Relaxed structures: MoN

In MoN, every Mo atom was replaced by Ti, In or Ta. Each began in the structure of MoN, and the atoms and the lattice relaxed within its symmetry.

MoN (Pnma), relaxed in rev-vdW-DF2 (VASP):
{"group": "Pnma", "cell": {"a": 5.635, "b": 2.852, "c": 4.979}, "sites": [["Mo", "4c", 0.0001, 0.75, 0.2296], ["N", "4c", 0.237, 0.25, 0.4171]]}

MoN (Pnma), relaxed in OFR2 (VASP):
{"group": "Pnma", "cell": {"a": 5.62, "b": 2.849, "c": 4.997}, "sites": [["Mo", "4c", 0.0013, 0.25, 0.7747], ["N", "4c", 0.2341, 0.25, 0.4179]]}

MoN (Pnma), relaxed in r2SCAN+SOC (our DFT code):
{"group": "Pnma", "cell": {"a": 5.613, "b": 2.854, "c": 5.021}, "sites": [["Mo", "4c", 0.002, 0.25, 0.7777], ["N", "4c", 0.2334, 0.25, 0.4181]]}

MoN (Pnma), relaxed in HSE06 (our DFT code):
{"group": "Pnma", "cell": {"a": 5.578, "b": 2.834, "c": 4.978}, "sites": [["Mo", "4c", 0.0015, 0.25, 0.7772], ["N", "4c", 0.2352, 0.25, 0.4177]]}

MoN (Pnma), relaxed in HSE12 (our DFT code):
{"group": "Pnma", "cell": {"a": 5.568, "b": 2.828, "c": 4.979}, "sites": [["Mo", "4c", 0.0019, 0.25, 0.779], ["N", "4c", 0.2347, 0.25, 0.4182]]}

TiN (P63/mmc), relaxed in r2SCAN+SOC (our DFT code):
{"group": "P6_3/mmc", "cell": {"a": 2.971, "c": 5.137}, "sites": [["N", "2d", "1/3", "2/3", 0.75], ["Ti", "2a", 0, 0, 0]]}

TiN (P63/mmc), relaxed in HSE06 (our DFT code):
{"group": "P6_3/mmc", "cell": {"a": 2.964, "c": 5.088}, "sites": [["N", "2d", "1/3", "2/3", 0.75], ["Ti", "2a", 0, 0, 0]]}

TiN (P63/mmc), relaxed in HSE12 (our DFT code):
{"group": "P6_3/mmc", "cell": {"a": 2.967, "c": 5.061}, "sites": [["N", "2d", "1/3", "2/3", 0.75], ["Ti", "2a", 0, 0, 0]]}

InN (P63/mmc), relaxed in HSE06 (our DFT code):
{"group": "P6_3/mmc", "cell": {"a": 3.244, "c": 5.627}, "sites": [["In", "2a", 0, 0, 0], ["N", "2d", "1/3", "2/3", 0.75]]}

InN (P63/mmc), relaxed in HSE12 (our DFT code):
{"group": "P6_3/mmc", "cell": {"a": 3.234, "c": 5.611}, "sites": [["In", "2a", 0, 0, 0], ["N", "2d", "1/3", "2/3", 0.75]]}

TaN (Cmcm), relaxed in r2SCAN (our DFT code):
{"group": "Cmcm", "cell": {"a": 2.897, "b": 5.033, "c": 5.893}, "sites": [["N", "4c", 0, 0.1669, 0.25], ["Ta", "4b", 0, 0.5, 0]]}

TaN (Cmcm), relaxed in PBEsol (our DFT code):
{"group": "Cmcm", "cell": {"a": 2.886, "b": 5.01, "c": 5.862}, "sites": [["N", "4c", 0, 0.1669, 0.25], ["Ta", "4b", 0, 0.5, 0]]}

TaN (Cmcm), relaxed in rev-vdW-DF2 (VASP):
{"group": "Cmcm", "cell": {"a": 2.903, "b": 5.041, "c": 5.902}, "sites": [["N", "4c", 0, 0.1669, 0.25], ["Ta", "4b", 0, 0.5, 0]]}

TaN (Cmcm), relaxed in OFR2 (VASP):
{"group": "Cmcm", "cell": {"a": 2.896, "b": 5.026, "c": 5.893}, "sites": [["N", "4c", 0, 0.1668, 0.25], ["Ta", "4b", 0, 0.5, 0]]}

TaN (Cmcm), relaxed in r2SCAN+SOC (our DFT code):
{"group": "Cmcm", "cell": {"a": 2.901, "b": 5.027, "c": 5.887}, "sites": [["N", "4c", 0, 0.1667, 0.25], ["Ta", "4b", 0, 0.5, 0]]}

TaN (Cmcm), relaxed in HSE06 (our DFT code):
{"group": "Cmcm", "cell": {"a": 2.889, "b": 5.021, "c": 5.867}, "sites": [["N", "4c", 0, 0.167, 0.25], ["Ta", "4b", 0, 0.5, 0]]}

TaN (Cmcm), relaxed in HSE12 (our DFT code):
{"group": "Cmcm", "cell": {"a": 2.885, "b": 5.016, "c": 5.861}, "sites": [["N", "4c", 0, 0.167, 0.25], ["Ta", "4b", 0, 0.5, 0]]}

TiN (Cmcm), held on the lattice of MoN, relaxed in r2SCAN (our DFT code):
{"group": "Cmcm", "cell": {"a": 2.853, "b": 5.02, "c": 5.616}, "sites": [["N", "4c", 0, 0.1678, 0.25], ["Ti", "4b", 0, 0.5, 0]]}

TiN (Cmcm), held on the lattice of MoN, relaxed in PBEsol (our DFT code):
{"group": "Cmcm", "cell": {"a": 2.835, "b": 4.941, "c": 5.609}, "sites": [["N", "4c", 0, 0.1672, 0.25], ["Ti", "4b", 0, 0.5, 0]]}

TiN (Cmcm), held on the lattice of MoN, relaxed in r2SCAN+SOC (our DFT code):
{"group": "Cmcm", "cell": {"a": 2.854, "b": 5.021, "c": 5.613}, "sites": [["N", "4c", 0, 0.1678, 0.25], ["Ti", "4b", 0, 0.5, 0]]}

TiN (Cmcm), held on the lattice of MoN, relaxed in HSE06 (our DFT code):
{"group": "Cmcm", "cell": {"a": 2.834, "b": 4.977, "c": 5.579}, "sites": [["N", "4c", 0, 0.168, 0.25], ["Ti", "4b", 0, 0.5, 0]]}

TiN (Cmcm), held on the lattice of MoN, relaxed in HSE12 (our DFT code):
{"group": "Cmcm", "cell": {"a": 2.828, "b": 4.979, "c": 5.568}, "sites": [["N", "4c", 0, 0.1683, 0.25], ["Ti", "4b", 0, 0.5, 0]]}
